Computed properties of Hf3ScTi4Si8 (Pm)

This crystal was built from Hf3ZrTi4Si8 (Pm; itself made from TiSi by substitution) by replacing Zr by Sc.

Method
PBEsol: plane-wave DFT, gave the structure
r2SCAN+SOC: meta-GGA DFT, at the PBEsol geometry
PET-OMat-S: machine-learned potential, relaxed for itself

Computing times, on virtual CPUs of a shared Intel Xeon (Granite Rapids) server
Method | k-points | One run
PBEsol | 5×8×3 | 3.3 min on 2 CPUs
r2SCAN+SOC | 5×8×3 | 22 min on 4 CPUs
PET-OMat-S | n/a | under 1 s on 1 CPU
One run is the wall time to compute the 16-atom cell from scratch, at fixed geometry with those k-points, plus any analysis of its bands, orbitals and charges, which differs between methods.

The density of states is a broadened average over interpolated bands, and can be 20% or more from the value at the Fermi level itself. A review of the runs doubts the density of states, as the average over energy may be far from the value at the Fermi level itself, and can even change the other way.

Properties
Property | Method and value
Formation energy (eV/atom) | PBEsol gives −0.857, PET-OMat-S gives −0.774
Volume per atom (Å³) | PBEsol gives 15.70, PET-OMat-S gives 16.17
Bulk modulus (GPa) | PET-OMat-S gives 142
Density of states within 0.4 eV of E_F (states/eV per atom) | PBEsol gives 0.40, r2SCAN+SOC gives 0.36

It has no band gap in PBEsol, and the states at the Fermi level are mainly Ti d and Hf d.

Stability
At 0 K, PET-OMat-S finds no imaginary vibration in a supercell of 64 atoms.

Structure
The crystal is monoclinic (Pm). Its primitive cell in fractional coordinates:
a, b, c = 6.717, 3.669, 10.191 Å; α, β, γ = 90°, 90.14°, 90°
Si 0.4642 0 0.5805
Si 0.5407 0.5 0.9208
Si 0.0398 0.5 0.8294
Si 0.9483 0 0.6874
Si 0.4499 0 0.0622
Si 0.5462 0.5 0.436
Si 0.0435 0.5 0.3154
Si 0.9656 0 0.1688
Ti 0.3164 0 0.8147
Ti 0.6766 0.5 0.6896
Ti 0.8177 0 0.9353
Ti 0.1805 0.5 0.0608
Sc 0.8287 0 0.4377
Hf 0.177 0.5 0.5681
Hf 0.3289 0 0.311
Hf 0.6759 0.5 0.1823